Relaxed structures: KTlI2

Films of KTlI2 with (11-20) faces were cut to different thicknesses. Each has the bulk's composition, and bare surfaces. Indices refer to the conventional cell of the ordered crystal (R-3m). On the cubic axes of the simpler crystal in which K and Tl aren't told apart, (11-20) is of the type {110}. The in-plane lattice was held at the bulk's, and all atoms relaxed.

The (11-20) surface of KTlI2 (R-3m), 4.9 Å film, relaxed in HSE06 (our DFT code):
8
Lattice="8.7543 -0.0046 0 -2.8991 8.237 0 0 0 15.4564" pbc="T T F"
Tl 4.377 -0.002 6.638
I 1.512 2.239 6.578
I 4.343 5.994 6.578
K -1.45 4.119 6.785
K 0 0 8.671
Tl 2.928 4.116 8.818
I 5.793 1.875 8.878
I 0.062 6.357 8.878

The (11-20) surface of KTlI2 (R-3m), 4.9 Å film, relaxed in PBEsol (VASP):
8
Lattice="8.5485 0.0002 0 -2.8266 8.031 0 0 0 15.4564" pbc="T T F"
Tl 4.274 0 6.643
I 1.507 2.158 6.596
I 4.215 5.873 6.596
K -1.413 4.015 6.736
K 0 0 8.72
Tl 2.861 4.016 8.813
I 5.628 1.858 8.86
I 0.094 6.173 8.86

The (11-20) surface of KTlI2 (R-3m), 4.9 Å film, relaxed in r2SCAN (our DFT code):
8
Lattice="8.7021 0.0034 0 -2.8743 8.1664 0 0 0 15.4564" pbc="T T F"
Tl 4.351 0.002 6.603
I 1.515 2.214 6.607
I 4.313 5.956 6.607
K -1.437 4.083 6.727
K 0 0 8.729
I 5.75 1.873 8.85
I 0.078 6.297 8.85
Tl 2.914 4.085 8.853

The (11-20) surface of KTlI2 (R-3m), 4.9 Å film, relaxed in LDA (our DFT code):
8
Lattice="8.3663 0.0125 0 -2.7547 7.8268 0 0 0 15.4564" pbc="T T F"
Tl 4.183 0.006 6.608
I 1.477 2.107 6.654
K -1.377 3.913 6.716
I 4.135 5.733 6.654
K 0 0 8.741
I 5.512 1.819 8.802
Tl 2.806 3.92 8.849
I 0.099 6.02 8.802

The (11-20) surface of KTlI2 (R-3m), 7.4 Å film, relaxed in HSE06 (our DFT code):
12
Lattice="8.7543 -0.0046 0 -2.8991 8.237 0 0 0 17.9128" pbc="T T F"
I 1.455 2.062 6.501
I 4.4 6.171 6.501
Tl 4.377 -0.002 6.584
K -1.45 4.119 6.558
K 0 0 8.956
I 5.8 1.963 8.956
Tl 2.928 4.116 8.956
I 0.056 6.269 8.956
Tl 4.377 -0.002 11.329
I 1.455 2.062 11.412
K -1.45 4.119 11.355
I 4.4 6.171 11.412

The (11-20) surface of KTlI2 (R-3m), 7.4 Å film, relaxed in PBEsol (VASP):
12
Lattice="8.5485 0.0002 0 -2.8266 8.031 0 0 0 17.9128" pbc="T T F"
I 1.457 2.005 6.548
I 4.265 6.026 6.548
K -1.413 4.015 6.557
Tl 4.274 0 6.652
K 0 0 8.956
I 5.655 1.939 8.956
Tl 2.861 4.016 8.956
I 0.067 6.092 8.956
Tl 4.274 0 11.26
I 1.457 2.005 11.365
K -1.413 4.015 11.356
I 4.265 6.026 11.365

The (11-20) surface of KTlI2 (R-3m), 7.4 Å film, relaxed in r2SCAN (our DFT code):
12
Lattice="8.7021 0.0034 0 -2.8743 8.1664 0 0 0 17.9128" pbc="T T F"
I 1.45 2.043 6.515
K -1.437 4.083 6.546
I 4.377 6.127 6.515
Tl 4.351 0.002 6.592
K 0 0 8.956
I 5.767 1.955 8.956
Tl 2.914 4.085 8.956
I 0.061 6.215 8.956
Tl 4.351 0.002 11.32
I 1.45 2.043 11.398
K -1.437 4.083 11.367
I 4.377 6.127 11.398

The (11-20) surface of KTlI2 (R-3m), 7.4 Å film, relaxed in LDA (our DFT code):
12
Lattice="8.3663 0.0125 0 -2.7547 7.8268 0 0 0 17.9128" pbc="T T F"
I 1.414 1.952 6.607
K -1.377 3.913 6.603
I 4.197 5.887 6.607
Tl 4.183 0.006 6.697
K 0 0 8.956
I 5.554 1.908 8.956
Tl 2.806 3.92 8.956
I 0.058 5.931 8.956
Tl 4.183 0.006 11.215
I 1.414 1.952 11.306
K -1.377 3.913 11.31
I 4.197 5.887 11.306

The (11-20) surface of KTlI2 (R-3m), 9.8 Å film, relaxed in HSE06 (our DFT code):
16
Lattice="8.7543 -0.0046 0 -2.8991 8.237 0 0 0 20.3692" pbc="T T F"
I 1.468 2.09 6.449
I 4.387 6.142 6.449
K -1.45 4.119 6.503
Tl 4.377 -0.002 6.636
Tl 2.928 4.116 8.695
K 0 0 8.83
I 5.847 2.024 8.842
I 0.008 6.209 8.842
I 1.457 2.09 11.527
K -1.45 4.119 11.54
I 4.398 6.142 11.527
Tl 4.377 -0.002 11.674
Tl 2.928 4.116 13.733
K 0 0 13.867
I 5.837 2.023 13.92
I 0.018 6.209 13.92

The (11-20) surface of KTlI2 (R-3m), 9.8 Å film, relaxed in PBEsol (VASP):
16
Lattice="8.5485 0.0002 0 -2.8266 8.031 0 0 0 20.3692" pbc="T T F"
I 1.464 2.034 6.535
K -1.413 4.015 6.55
I 4.257 5.997 6.535
Tl 4.274 0 6.727
Tl 2.861 4.016 8.775
K 0 0 8.877
I 5.687 1.985 8.901
I 0.035 6.046 8.901
I 1.448 2.03 11.469
K -1.413 4.015 11.492
I 4.274 6.001 11.469
Tl 4.274 0 11.594
Tl 2.861 4.016 13.643
K 0 0 13.819
I 5.671 1.982 13.834
I 0.051 6.049 13.834

The (11-20) surface of KTlI2 (R-3m), 9.8 Å film, relaxed in r2SCAN (our DFT code):
16
Lattice="8.7021 0.0034 0 -2.8743 8.1664 0 0 0 20.3692" pbc="T T F"
I 1.461 2.068 6.495
K -1.437 4.083 6.494
I 4.367 6.102 6.495
Tl 4.351 0.002 6.656
Tl 2.914 4.085 8.751
K 0 0 8.877
I 5.813 2.017 8.863
I 0.014 6.153 8.863
I 1.452 2.069 11.506
K -1.437 4.083 11.492
I 4.376 6.1 11.506
Tl 4.351 0.002 11.618
Tl 2.914 4.085 13.713
K 0 0 13.875
I 5.804 2.019 13.874
I 0.024 6.151 13.874

The (11-20) surface of KTlI2 (R-3m), 9.8 Å film, relaxed in LDA (our DFT code):
16
Lattice="8.3663 0.0125 0 -2.7547 7.8268 0 0 0 20.3692" pbc="T T F"
K -1.377 3.913 6.607
I 1.421 1.978 6.652
I 4.191 5.861 6.652
Tl 4.183 0.006 6.788
K 0 0 8.95
I 5.585 1.952 8.927
Tl 2.806 3.92 8.857
I 0.026 5.887 8.927
I 1.404 1.974 11.442
K -1.377 3.913 11.419
I 4.208 5.866 11.442
Tl 4.183 0.006 11.513
Tl 2.806 3.92 13.581
I 5.568 1.948 13.717
I 0.043 5.891 13.717
K 0 0 13.762

The (11-20) surface of KTlI2 (R-3m), 12.3 Å film, relaxed in HSE06 (our DFT code):
20
Lattice="8.7543 -0.0046 0 -2.8991 8.237 0 0 0 22.8256" pbc="T T F"
I 1.476 2.099 6.434
I 4.379 6.133 6.434
K -1.45 4.119 6.48
Tl 4.377 -0.002 6.565
K 0 0 8.821
I 5.825 2.006 8.834
Tl 2.928 4.116 8.775
I 0.03 6.227 8.834
Tl 4.377 -0.002 11.413
I 1.416 2.008 11.413
K -1.45 4.119 11.413
I 4.439 6.225 11.413
K 0 0 14.005
I 5.825 2.006 13.992
I 0.03 6.227 13.992
Tl 2.928 4.116 14.05
Tl 4.377 -0.002 16.26
K -1.45 4.119 16.345
I 1.476 2.099 16.392
I 4.379 6.133 16.392

The (11-20) surface of KTlI2 (R-3m), 12.3 Å film, relaxed in PBEsol (VASP):
20
Lattice="8.5485 0.0002 0 -2.8266 8.031 0 0 0 22.8256" pbc="T T F"
I 1.475 2.044 6.547
K -1.413 4.015 6.549
I 4.247 5.987 6.547
Tl 4.274 0 6.692
K 0 0 8.887
I 5.672 1.968 8.914
Tl 2.861 4.016 8.874
I 0.05 6.063 8.914
Tl 4.274 0 11.413
I 1.422 1.968 11.413
K -1.413 4.015 11.413
I 4.3 6.063 11.413
K 0 0 13.938
I 5.672 1.968 13.912
I 0.05 6.063 13.912
Tl 2.861 4.016 13.952
Tl 4.274 0 16.134
I 1.475 2.044 16.278
K -1.413 4.015 16.277
I 4.247 5.987 16.278

The (11-20) surface of KTlI2 (R-3m), 12.3 Å film, relaxed in r2SCAN (our DFT code):
20
Lattice="8.7021 0.0034 0 -2.8743 8.1664 0 0 0 22.8256" pbc="T T F"
I 1.474 2.082 6.477
K -1.437 4.083 6.482
I 4.354 6.088 6.477
Tl 4.351 0.002 6.603
K 0 0 8.848
Tl 2.914 4.085 8.829
I 5.796 2.001 8.864
I 0.032 6.168 8.864
Tl 4.351 0.002 11.413
I 1.412 1.991 11.413
K -1.437 4.083 11.413
I 4.416 6.179 11.413
K 0 0 13.978
I 5.796 2.001 13.961
Tl 2.914 4.085 13.997
I 0.032 6.168 13.961
Tl 4.351 0.002 16.223
I 1.474 2.082 16.349
K -1.437 4.083 16.343
I 4.354 6.088 16.349

The (11-20) surface of KTlI2 (R-3m), 12.3 Å film, relaxed in LDA (our DFT code):
20
Lattice="8.3663 0.0125 0 -2.7547 7.8268 0 0 0 22.8256" pbc="T T F"
I 1.437 1.997 6.676
K -1.377 3.913 6.653
I 4.174 5.842 6.676
Tl 4.183 0.006 6.8
K 0 0 8.951
I 5.572 1.937 8.983
Tl 2.806 3.92 8.969
I 0.04 5.902 8.983
Tl 4.183 0.006 11.413
I 1.374 1.91 11.413
K -1.377 3.913 11.413
I 4.238 5.929 11.413
I 5.572 1.937 13.842
I 0.04 5.902 13.842
K 0 0 13.875
Tl 2.806 3.92 13.856
Tl 4.183 0.006 16.025
I 1.437 1.997 16.149
I 4.174 5.842 16.149
K -1.377 3.913 16.173
